Crystal record: CaYGaO4 (I4mm)

This crystal was built from CaYAlO4 (I4mm) by replacing Al by Ga.

How was it computed?
VASP relaxed the cell in PBE, with PBE PAW potentials (O, Ca_sv, Ga_d, Y_sv), a 520 eV cutoff, Gaussian smearing of 0.02 eV. That geometry also served for the hybrid PBE0@PBE (GPAW) and mBJ (VASP). A copy was also relaxed with the machine-learned potential MACE-MPA-0.

Computing times, on virtual CPUs of a shared server
Method | k-points | One run
PBE (VASP) | 7×7×7 | not given
mBJ (VASP) | 7×7×7 | not given
PBE0@PBE (GPAW) | 4×4×4 | 6.7 min on 2 CPUs
MACE-MPA-0 | n/a | 1 s on 1 CPU
One run is the wall time to compute the 7-atom cell from scratch, at fixed geometry with those k-points, plus any analysis of its bands, orbitals and charges, which differs between methods.

A machine-learned potential finds that this structure, once disturbed, distorts and gains at least 58 meV per atom. In PBE, the valence edge lies off the points of symmetry and was only roughly located, which at times puts the hole mass 10% or more off.

Where are the atoms?
The crystal is tetragonal, I4mm (No. 107), with a = 3.793 Å, c = 11.965 Å. Its sites are O 2a (0, 0, 0.1715), 2a (0, 0, 0.8239), 4b (0, 1/2, 0.0085); Ga 2a (0, 0, 0.9927); Ca 2a (0, 0, 0.3546); Y 2a (0, 0, 0.6404). Ga has 6 O at 1.91 to 2.14 Å.

What does the calculation predict?
Band gap (eV): PBE gives 3.78, PBE0@PBE gives 6.31, mBJ gives 5.12
Formation energy (eV/atom): PBE gives −2.702, MACE-MPA-0 gives −2.845
Volume per atom (Å³): PBE gives 12.30, MACE-MPA-0 gives 12.32
Harmonic-mean electron mass (m_e): PBE gives 0.629, mBJ gives 0.798
Harmonic-mean hole mass (m_e): PBE gives 1.44, mBJ gives 1.71

In PBE the gap is indirect; the valence edge is mainly O p; the conduction edge is mainly Y d and Ca d.

What is known of its stability?
At 0 K, PBE finds a vibration that is very soft or unstable.